NaLiAu2Te2 (P-3m1)

The starting structure is that of NaAuTe (P6_3/mmc), with half of the Na replaced by Li in one ordered arrangement.

PBE: plane-wave DFT (GPAW), gave the structure
PET-OMat-S: machine-learned potential, relaxed for itself

Computing times, on virtual CPUs of a shared server
Method | k-points | One run
PBE (GPAW) | 9×9×5 | 2 min on 2 CPUs
revTPSS (VASP) | 9×9×5 | not given
PET-OMat-S | n/a | under 1 s on 1 CPU
One run is the wall time to compute the 6-atom cell from scratch, at fixed geometry with those k-points, plus any analysis of its bands, orbitals and charges, which differs between methods.

A machine-learned potential finds that this structure, once disturbed, distorts and gains at least 34 meV per atom.

The crystal is trigonal (P-3m1). Its primitive cell in POSCAR format:
NaLiAu2Te2
1.0
4.6579 0 0
-2.329 4.0339 0
0 0 8.2111
Li Na Te Au
1 1 2 2
Direct
0 0 0.5
0 0 0
0.3333 0.6667 0.7445
0.6667 0.3333 0.2555
0.3333 0.6667 0.3008
0.6667 0.3333 0.6992

Property | Method and value
Formation energy (eV/atom) | PBE gives −0.509, PET-OMat-S gives −0.501
Volume per atom (Å³) | PBE gives 25.71, PET-OMat-S gives 26.19

It has no band gap in PBE.

At 0 K, PET-OMat-S finds it unstable, with imaginary vibration at the zone centre (down to 70i cm⁻¹).